ScBi3Al2O9 (C2/m)

This crystal was modelled from ScBi3Fe2O9 (C2/m; itself made from BiFeO3 by substitution) by replacing Fe by Al.

Our DFT code relaxed the cell in PBEsol, with our DFT code's soft PAW datasets, plane waves to 420 eV, Gaussian smearing of 0.1 eV. That geometry also served for the hybrid HSE06 (our DFT code). A copy was also relaxed with the machine-learned potential MACE-MPA-0.

Computing times, on virtual CPUs of a shared AMD EPYC server
Method | k-points | One run
PBEsol (our DFT code) | 6×6×8 | 83 s on 1 CPU
r2SCAN (VASP) | 6×6×8 | not given
HISS (our DFT code) | 4×4×5 | 68 s on 2 CPUs
HSE06 (our DFT code) | 6×6×8 | 56 s on 8 CPUs
MACE-MPA-0 | n/a | under 1 s on 1 CPU
One run is the wall time to compute the 15-atom cell from scratch, at fixed geometry with those k-points, plus any analysis of its bands, orbitals and charges, which differs between methods.

A machine-learned potential finds that this structure, once disturbed, distorts and gains at least 117 meV per atom. Spin-orbit coupling is left out of the properties listed below, though the crystal holds Bi.

The crystal is monoclinic (C2/m). Its primitive cell in POSCAR format:
ScBi3Al2O9
1.0
8.1141 -2.7114 0.0707
8.1141 2.7114 0.0707
-0.0063 0 3.957
O Sc Al Bi
9 1 2 3
Direct
0.6727 0.6727 0.0147
0 0.5 0.5
0.5 0 0.5
0 0 0
0.3528 0.8236 0.5407
0.8236 0.3528 0.5407
0.3273 0.3273 0.9853
0.6472 0.1764 0.4593
0.1764 0.6472 0.4593
0 0 0.5
0.6685 0.6685 0.5054
0.3315 0.3315 0.4946
0.8274 0.8274 0.1068
0.1726 0.1726 0.8932
0.5 0.5 0

At 0 K, MACE-MPA-0 finds it unstable, with imaginary vibration at the zone centre (down to 206i cm⁻¹).

Property | Method and value
Band gap (eV) | PBEsol gives 1.50, HSE06 gives 2.68
Formation energy (eV/atom) | PBEsol gives −2.129
Volume per atom (Å³) | PBEsol gives 11.61, MACE-MPA-0 gives 12.17
Harmonic-mean hole mass (m_e) | HSE06 gives 0.50

In PBEsol the gap is indirect; the valence edge is mainly O p; the conduction edge is mainly Bi p.